Relaxed structures: Ba2CaWO6

In Ba2CaWO6, one Ba atom in 6 was replaced by K or La. All runs used one cell of 30 atoms, in which the atoms and the lattice relaxed.

K substituting for Ba in Ba2CaWO6 (I4/m), 1 in 6, spin-polarized, relaxed in PBEsol (VASP):
{"group": "I-4", "cell": {"a": 5.9, "c": 25.253}, "sites": [["Ba", "2b", 0, 0, 0.5], ["Ba", "4e", 0, 0, 0.1653], ["Ba", "4e", 0, 0, 0.3341], ["Ca", "2c", 0, 0.5, 0.25], ["Ca", "4f", 0, 0.5, 0.5823], ["K", "2a", 0, 0, 0], ["O", "4f", 0, 0.5, 0.0078], ["O", "4f", 0, 0.5, 0.1607], ["O", "4f", 0, 0.5, 0.6735], ["O", "8g", 0.1896, 0.2334, 0.7503], ["O", "8g", 0.2024, 0.2434, 0.4154], ["O", "8g", 0.2079, 0.2499, 0.0868], ["W", "2d", 0, 0.5, 0.75], ["W", "4f", 0, 0.5, 0.0829]]}

La substituting for Ba in Ba2CaWO6 (I4/m), 1 in 6, spin-polarized, relaxed in PBEsol (VASP):
30
Lattice="2.9146 2.9418 4.1704 -2.9417 -2.9276 4.1794 11.8828 -5.8174 -0.0491" pbc="T T T"
La 8.909 -5.836 1.846
O 3.078 -2.837 1.94
O 9.131 -2.694 1.874
Ba 5.874 -2.883 2.076
Ba 3.01 -0.016 2.075
O 11.411 -5.906 2.241
O 7.584 -4.857 3.704
O 1.46 1.236 3.829
Ca 8.945 -8.716 4.138
W 5.944 -5.859 4.142
W 11.848 -5.765 4.141
O 1.544 -4.636 4.073
O 4.796 -4.326 4.147
Ca 8.826 -2.929 4.13
Ca 2.967 -2.899 4.179
O 7.082 -1.499 4.153
O 1.189 -1.422 4.179
W 5.883 0.03 4.179
O 4.672 1.551 4.2
O 7.051 -7.488 4.273
O 10.708 -4.157 4.273
O 4.373 -1.163 4.303
O 10.382 -6.962 4.475
O 10.327 -1.211 4.5
O 12.103 -5.413 6.067
Ba 8.863 -5.824 6.246
Ba 5.862 -2.87 6.275
Ba 2.938 0.023 6.266
O 8.615 -3.145 6.409
O 2.846 -2.957 6.422
